Relaxed structures: Lu2Si2O7

In Lu2Si2O7, a fraction x of the Lu atoms was replaced by Y. Every composition used one cell of 11 atoms with 2 of these sites, and the atoms and the lattice relaxed.

YLuSi2O7 (C2), relaxed in PBE (VASP):
{"group": "C2", "cell": {"a": 6.867, "b": 8.997, "c": 4.779, "beta": 102.04}, "sites": [["Lu", "2a", 0, 0.31, 0], ["O", "2b", 0, 0.9894, 0.5], ["O", "4c", 0.1176, 0.5011, 0.2859], ["O", "4c", 0.2297, 0.1514, 0.2216], ["O", "4c", 0.2399, 0.8509, 0.2177], ["Si", "4c", 0.2184, 0.9996, 0.4109], ["Y", "2a", 0, 0.6945, 0]]}
